Computed properties of CaTaNbO6 (Cm)

This crystal was built from SrTa2O6 (C2/m) by replacing 50% of the Ta by Nb in an ordered pattern, then replacing Sr by Ca.

Method
The geometry is from r2SCAN (our DFT code, 500 eV cutoff) under symmetry constraints. Single-point runs followed with G0W0@HSE06 (VASP). Values from PBEsol (our DFT code) follow a separate relaxation.

Computing times, on virtual CPUs of a shared AMD EPYC server
Method | k-points | One run
r2SCAN (our DFT code) | 7×7×4 | 94 s on 1 CPU
PBEsol (our DFT code) | 7×7×4 | 48 s on 1 CPU
r2SCAN+rVV10 (our DFT code) | 7×7×4 | 41 s on 1 CPU
rMGGAC (VASP) | 7×7×4 | not given
HSE12+SOC (our DFT code) | 4×4×2 | 4.1 min on 2 CPUs
HSE06 (VASP) | 4×4×2 | not given
G0W0@HSE06 (VASP) | 4×4×2 | not given
evGW0@r2SCAN (VASP) | 4×4×2 | not given
G0W0+BSE (VASP) | 6×6×3 | not given
One run is the wall time to compute the 9-atom cell from scratch, at fixed geometry with those k-points, plus any analysis of its bands, orbitals and charges, which differs between methods. The time of a method with +BSE in its name includes its semilocal bands and screening, but not the run whose gap it borrows.

The G0W0@HSE06 gap is rough, as its basis and k-mesh aren't fully converged.

Structure
data_CaTaNbO6
_symmetry_space_group_name_H-M 'Cm'
_symmetry_Int_Tables_number 8
_cell_length_a 9.984
_cell_length_b 3.817
_cell_length_c 7.233
_cell_angle_alpha 90
_cell_angle_beta 116
_cell_angle_gamma 90
loop_
_atom_site_label
_atom_site_fract_x
_atom_site_fract_y
_atom_site_fract_z
O1 0.0164 0 0.687
O2 0.9825 0 0.3121
O3 0.3005 0 0.4319
O4 0.7016 0 0.5664
O5 0.3363 0 0.8785
O6 0.6618 0 0.1197
Ca1 0.0019 0 0.0031
Nb1 0.1787 0 0.6288
Ta1 0.8203 0 0.3726

Properties
Property | Method and value
Band gap (eV) | r2SCAN gives 4.32, G0W0@HSE06 gives 6.40, PBEsol gives 3.82
Formation energy (eV/atom) | r2SCAN gives −3.178, PBEsol gives −2.977
Volume per atom (Å³) | r2SCAN gives 13.76, PBEsol gives 13.65
Mean static permittivity | r2SCAN gives 13.9, PBEsol gives 14.9

In r2SCAN the gap is direct; the valence edge is mainly O p; the conduction edge is mainly Nb d. The self-consistent evGW0@r2SCAN in the program VASP gives a band gap of 6.32 eV. Excitons were added by the Bethe-Salpeter equation (G0W0+BSE, in VASP), on PBEsol bands moved rigidly to the gap of G0W0@HSE06. In tests, such excitons' binding energies lay up to 35% above those of published calculations. The ions are held still. In a polar crystal their screening weakens the real binding, at times severalfold if it is well under 1 eV. The equation's k-mesh and limited bands can put its refractive index 5% off, or 10% near the absorption edge. Too narrow a borrowed gap puts the excitons too low by as much, and an index too high. In G0W0+BSE, the lowest direct exciton's binding energy is 1.17 eV, the lowest bright exciton's energy is 5.48 eV and the mean refractive index at 589 nm is 2.00. The binding energy counts from the smallest direct gap, and that exciton is dark or weak.

Stability
At 0 K, r2SCAN finds no imaginary vibration at the zone centre.